Relaxed structures: Ag2PbGeS4

In Ag2PbGeS4, every Ge atom was replaced by Si or Sn. Each began in the structure of Ag2PbGeS4, and the atoms and the lattice relaxed within its symmetry.

Ag2PbSnS4 (C2/m), relaxed in PBE (VASP):
{"group": "C2/m", "cell": {"a": 12.784, "b": 3.933, "c": 6.946, "beta": 100.92}, "sites": [["Ag", "4i", 0.2461, 0, 0.7475], ["Pb", "2d", 0, 0.5, 0.5], ["S", "4i", 0.1266, 0.5, 0.8918], ["S", "4i", 0.1329, 0, 0.3556], ["Sn", "2a", 0, 0, 0]]}

Ag2PbSnS4 (C2/m), held on the lattice of Ag2PbGeS4, relaxed in PBE (VASP):
{"group": "C2/m", "cell": {"a": 12.688, "b": 3.85, "c": 6.772, "beta": 100.44}, "sites": [["Ag", "4i", 0.2441, 0, 0.7461], ["Pb", "2d", 0, 0.5, 0.5], ["S", "4i", 0.1277, 0.5, 0.8909], ["S", "4i", 0.1337, 0, 0.358], ["Sn", "2a", 0, 0, 0]]}
